Orthorhombic Ga2Al2SbPAs2 from first principles

This crystal was modelled from GaAlPAs (Pmm2; itself made from GaAlP2 by substitution) by replacing 50% of the P by Sb in an ordered pattern, then rearranging the P and As atoms into a pattern of space group Aem2.

Method
VASP relaxed the cell in r2SCAN, with PBE PAW potentials (Al, P, Ga_d, As, Sb), a 450 eV cutoff, Gaussian smearing of 0.02 eV. That geometry also served for the hybrid PBE0@PBE (GPAW). A copy was also relaxed with PBEsol (VASP).

Computing times, on virtual CPUs of a shared AMD EPYC server
Method | k-points | One run
r2SCAN (VASP) | 4×4×4 | not given
PBEsol (VASP) | 4×4×4 | not given
TPSS (VASP) | 4×4×4 | not given
PBE0@PBE (GPAW) | 2×2×2 | 86 s on 4 CPUs
One run is the wall time to compute the 16-atom cell from scratch, at fixed geometry with those k-points, plus any analysis of its bands, orbitals and charges, which differs between methods.

The formation energy's elemental references include orthorhombic P.

Structure
Orthorhombic, Aem2 (No. 39), with a = 8.121 Å, b = 8.124 Å, c = 11.461 Å
Al 8d (0.743, 0.013, 0.0069)
Sb 4c (0.748, 1/4, 0.3752)
As 4c (0.255, 1/4, 0.3748), 4a (0, 0, 0.1241)
Ga 4c (0.013, 1/4, 0.2473), 4c (0.490, 1/4, 0.2401)
P 4b (1/2, 0, 0.1247)

Al has 2 As at 2.45 to 2.48, 1 P at 2.39 and 1 Sb at 2.62 Å.

Stability
At 0 K, the machine-learned potential PET-OMat-S finds no imaginary vibration at the zone centre. In r2SCAN another ordering, of space group Fmm2, lies 10 meV/atom lower.

Properties
Property | Method and value
Band gap (eV) | r2SCAN gives 1.02, PBE0@PBE gives 2.04, PBEsol gives 0.63
Formation energy (eV/atom) | r2SCAN gives −0.454, PBEsol gives −0.305
Volume per atom (Å³) | r2SCAN gives 23.63, PBEsol gives 23.54
Harmonic-mean electron mass (m_e) | r2SCAN gives 0.160, PBEsol gives 0.145
Harmonic-mean hole mass (m_e) | r2SCAN gives 0.21, PBEsol gives 0.16

In r2SCAN the gap is indirect; the valence edge is mainly As p and Sb p.